Crystal record: FeIrSi8 (Cmmm)

FeIrSi8 was built from CoSi4 (I4/mmm) by replacing Co by Fe, then replacing 50% of the Fe by Mn in an ordered pattern, then replacing Mn by Ir.

How was it computed?
Structure relaxed by PBEsol in a DFT program. Relaxed separately: the hybrid HSE06, the machine-learned potential SevenNet-0 and r2SCAN.

Computing times, on virtual CPUs of a shared Intel Xeon server
Method | k-points | One run
PBEsol | 7×7×7 | 1.9 min on 1 CPU
r2SCAN | 7×7×7 | 3 min on 1 CPU
HSE12s | 7×7×7 | 2.7 min on 6 CPUs
HSE06 | 7×7×7 | 2.2 min on 6 CPUs
SevenNet-0 | n/a | 2.9 s on 1 CPU
One run is the wall time to compute the 10-atom cell from scratch, at fixed geometry with those k-points, plus any analysis of its bands, orbitals and charges, which differs between methods.

PBEsol: This metal's phonons change too much with the k-mesh or smearing to give. The properties listed below are for a state with no moment on Fe. HSE06 tends to make a metal's bands too wide and its moments too large, so a GGA is often nearer to measurement. The density of states is a broadened average over interpolated bands, and can be 20% or more from the value at the Fermi level itself.

Where are the atoms?
data_FeIrSi8
_symmetry_space_group_name_H-M 'Cmmm'
_symmetry_Int_Tables_number 65
_cell_length_a 5.39
_cell_length_b 10.281
_cell_length_c 5.35
_cell_angle_alpha 90
_cell_angle_beta 90
_cell_angle_gamma 90
loop_
_atom_site_label
_atom_site_fract_x
_atom_site_fract_y
_atom_site_fract_z
Si1 0.2634 0.1359 0.2575
Ir1 0 0 0
Fe1 0 0.5 0.5

What is known of its stability?
At 0 K, PBEsol finds no imaginary vibration at the zone centre.

What does the calculation predict?
Property | Method and value
Formation energy (eV/atom) | PBEsol gives −0.266, HSE06 gives −0.086, SevenNet-0 gives −0.280, r2SCAN gives −0.106
Volume per atom (Å³) | PBEsol gives 14.82, HSE06 gives 14.86, SevenNet-0 gives 15.04, r2SCAN gives 15.01
Bulk modulus (GPa) | PBEsol gives 158, SevenNet-0 gives 126, r2SCAN gives 150
Density of states at E_F (states/eV per atom) | PBEsol gives 0.30, HSE06 gives 0.15, r2SCAN gives 0.24
Shear modulus (GPa) | PBEsol gives 67, SevenNet-0 gives 31, r2SCAN gives 86
Debye temperature from elasticity (K) | PBEsol gives 484, SevenNet-0 gives 334, r2SCAN gives 543

It has no band gap in PBEsol, and the states at the Fermi level are mainly Si p and Fe d. It has none in HSE12s or HSE06 either.